Relaxed structures: Pd2NiZn

One point defect at a time was put into Pd2NiZn: Ni vacancy; Pd vacancy; Zn-on-Pd antisite. The perfect cell has 32 atoms. Its lattice was held, and the atoms relaxed.

Pd2NiZn (P4/mmm), relaxed in PBEsol:
{"group": "P4/mmm", "cell": {"a": 4.24, "c": 2.907}, "sites": [["Ni", "1a", 0, 0, 0], ["Pd", "2e", 0, 0.5, 0.5], ["Zn", "1c", 0.5, 0.5, 0]]}

A neutral Ni vacancy in Pd2NiZn (P4/mmm), 32-atom cell, spin-polarized, relaxed in PBEsol:
{"group": "I4/mmm", "cell": {"a": 8.481, "c": 11.627}, "sites": [["Ni", "2b", 0, 0, 0.5], ["Ni", "4c", 0, 0.5, 0], ["Ni", "4d", 0, 0.5, 0.25], ["Ni", "4e", 0, 0, 0.2567], ["Pd", "16n", 0, 0.2436, 0.1236], ["Pd", "16n", 0, 0.2523, 0.375], ["Zn", "8f", 0.25, 0.25, 0.25], ["Zn", "8h", 0.2493, 0.2493, 0.5]]}

A neutral Ni vacancy in Pd2NiZn (P4/mmm), 32-atom cell, spin-polarized, relaxed in r2SCAN (doubtful):
{"group": "I4/mmm", "cell": {"a": 8.502, "c": 11.749}, "sites": [["Ni", "2b", 0, 0, 0.5], ["Ni", "4c", 0, 0.5, 0], ["Ni", "4d", 0, 0.5, 0.25], ["Ni", "4e", 0, 0, 0.2568], ["Pd", "16n", 0, 0.2441, 0.1238], ["Pd", "16n", 0, 0.2533, 0.3748], ["Zn", "8f", 0.25, 0.25, 0.25], ["Zn", "8h", 0.2499, 0.2499, 0.5]]}

A neutral Pd vacancy in Pd2NiZn (P4/mmm), 32-atom cell, spin-polarized, relaxed in PBEsol:
{"group": "Immm", "cell": {"a": 8.481, "b": 8.481, "c": 11.627}, "sites": [["Ni", "8m", 0.2402, 0, 0.3816], ["Ni", "8m", 0.2487, 0.5, 0.3738], ["Pd", "2a", 0, 0, 0], ["Pd", "2b", 0, 0.5, 0.5], ["Pd", "2d", 0, 0.5, 0], ["Pd", "4i", 0, 0, 0.2479], ["Pd", "4j", 0, 0.5, 0.25], ["Pd", "8k", 0.25, 0.25, 0.25], ["Pd", "8n", 0.2481, 0.2465, 0], ["Zn", "8l", 0, 0.237, 0.3805], ["Zn", "8l", 0, 0.2512, 0.1259]]}

A neutral Pd vacancy in Pd2NiZn (P4/mmm), 32-atom cell, spin-polarized, relaxed in r2SCAN (doubtful):
{"group": "Immm", "cell": {"a": 8.502, "b": 8.502, "c": 11.749}, "sites": [["Ni", "8m", 0.2353, 0, 0.3869], ["Ni", "8m", 0.2481, 0.5, 0.373], ["Pd", "2a", 0, 0, 0], ["Pd", "2b", 0, 0.5, 0.5], ["Pd", "2d", 0, 0.5, 0], ["Pd", "4i", 0, 0, 0.249], ["Pd", "4j", 0, 0.5, 0.2478], ["Pd", "8k", 0.25, 0.25, 0.25], ["Pd", "8n", 0.2487, 0.2441, 0], ["Zn", "8l", 0, 0.2399, 0.3797], ["Zn", "8l", 0, 0.2502, 0.1254]]}

A neutral Zn-on-Pd antisite in Pd2NiZn (P4/mmm), 32-atom cell, relaxed in PBEsol:
{"group": "Immm", "cell": {"a": 8.481, "b": 8.481, "c": 11.627}, "sites": [["Ni", "8m", 0.2442, 0.5, 0.1201], ["Ni", "8m", 0.2498, 0, 0.1262], ["Pd", "2a", 0, 0, 0], ["Pd", "2b", 0, 0.5, 0.5], ["Pd", "2c", 0, 0, 0.5], ["Pd", "4i", 0, 0, 0.254], ["Pd", "4j", 0, 0.5, 0.2475], ["Pd", "8k", 0.25, 0.25, 0.25], ["Pd", "8n", 0.2473, 0.2481, 0], ["Zn", "2d", 0, 0.5, 0], ["Zn", "8l", 0, 0.246, 0.1268], ["Zn", "8l", 0, 0.2517, 0.3757]]}

A neutral Zn-on-Pd antisite in Pd2NiZn (P4/mmm), 32-atom cell, relaxed in r2SCAN:
{"group": "Immm", "cell": {"a": 8.502, "b": 8.502, "c": 11.749}, "sites": [["Ni", "8m", 0.2437, 0, 0.38], ["Ni", "8m", 0.2499, 0.5, 0.3739], ["Pd", "2a", 0, 0, 0], ["Pd", "2b", 0, 0.5, 0.5], ["Pd", "2d", 0, 0.5, 0], ["Pd", "4i", 0, 0, 0.2528], ["Pd", "4j", 0, 0.5, 0.2458], ["Pd", "8k", 0.25, 0.25, 0.25], ["Pd", "8n", 0.2466, 0.2515, 0.5], ["Zn", "2c", 0, 0, 0.5], ["Zn", "8l", 0, 0.2481, 0.1242], ["Zn", "8l", 0, 0.2545, 0.3729]]}
